Relaxed structures: NbMo2Ir

In NbMo2Ir, a fraction x of the Ir atoms was replaced by Rh. Every composition used one cell of 16 atoms with 4 of these sites, and the atoms and the lattice relaxed.

NbMo2Ir (Ama2), relaxed in r2SCAN:
{"group": "Ama2", "cell": {"a": 5.02, "b": 7.139, "c": 7.089}, "sites": [["Ir", "4b", 0.25, 0.2417, 0.7506], ["Mo", "4a", 0, 0, 0.4933], ["Mo", "4b", 0.25, 0.1203, 0.1288], ["Nb", "4b", 0.25, 0.3727, 0.3773]]}

Nb4Mo8Ir3Rh (Cm), relaxed in PBEsol:
{"group": "Cm", "cell": {"a": 9.993, "b": 9.975, "c": 7.05, "beta": 134.85}, "sites": [["Ir", "2a", 0.1326, 0, 0.0069], ["Ir", "4b", 0.1178, 0.25, 0.4925], ["Mo", "2a", 0.254, 0, 0.75], ["Mo", "2a", 0.2543, 0.5, 0.7506], ["Mo", "4b", 0.3747, 0.1252, 0.5056], ["Mo", "4b", 0.3754, 0.375, 0.5068], ["Mo", "4b", 0.4957, 0.2502, 0.993], ["Nb", "2a", 0.0019, 0, 0.2498], ["Nb", "2a", 0.0026, 0.5, 0.2499], ["Nb", "4b", 0.2475, 0.25, 0.9953], ["Rh", "2a", 0.1323, 0.5, 0.0064]]}

Nb2Mo4IrRh (Pm), relaxed in r2SCAN:
{"group": "Pm", "cell": {"a": 5.026, "b": 5.014, "c": 5.031, "beta": 90.53}, "sites": [["Ir", "1b", 0.9898, 0.5, 0.5089], ["Mo", "1a", 0.0137, 0, 0.2505], ["Mo", "1b", 0.2475, 0.5, 0.0067], ["Mo", "2c", 0.4918, 0.2505, 0.4928], ["Nb", "1a", 0.0037, 0, 0.7504], ["Nb", "1b", 0.7493, 0.5, 0.0066], ["Rh", "1a", 0.5124, 0, 0.9912]]}

Nb2Mo4IrRh (Pm), relaxed in PBEsol:
{"group": "Pm", "cell": {"a": 4.994, "b": 4.984, "c": 4.998, "beta": 90.34}, "sites": [["Ir", "1b", 0.9921, 0.5, 0.5079], ["Mo", "1a", 0.0097, 0, 0.2503], ["Mo", "1b", 0.2478, 0.5, 0.007], ["Mo", "2c", 0.4933, 0.2504, 0.4933], ["Nb", "1a", 0.0048, 0, 0.7504], ["Nb", "1b", 0.7492, 0.5, 0.0051], ["Rh", "1a", 0.5097, 0, 0.9926]]}

Nb4Mo8IrRh3 (Cm), relaxed in PBEsol:
{"group": "Cm", "cell": {"a": 9.986, "b": 9.959, "c": 7.041, "beta": 134.81}, "sites": [["Ir", "2a", 0.3658, 0, 0.4908], ["Mo", "2a", 0.2447, 0.5, 0.9915], ["Mo", "2a", 0.2452, 0, 0.9918], ["Mo", "4b", 0.0052, 0.2503, 0.7506], ["Mo", "4b", 0.1245, 0.3752, 0.5069], ["Mo", "4b", 0.1254, 0.125, 0.5072], ["Nb", "2a", 0.4965, 0.5, 0.9935], ["Nb", "2a", 0.4975, 0, 0.9954], ["Nb", "4b", 0.2526, 0.25, 0.25], ["Rh", "2a", 0.3665, 0.5, 0.491], ["Rh", "4b", 0.3842, 0.25, 0.0083]]}

NbMo2Rh (Ama2), relaxed in r2SCAN:
{"group": "Ama2", "cell": {"a": 5.006, "b": 7.145, "c": 7.073}, "sites": [["Mo", "4a", 0, 0, 0.4912], ["Mo", "4b", 0.25, 0.1183, 0.1304], ["Nb", "4b", 0.25, 0.3719, 0.378], ["Rh", "4b", 0.25, 0.2379, 0.7504]]}
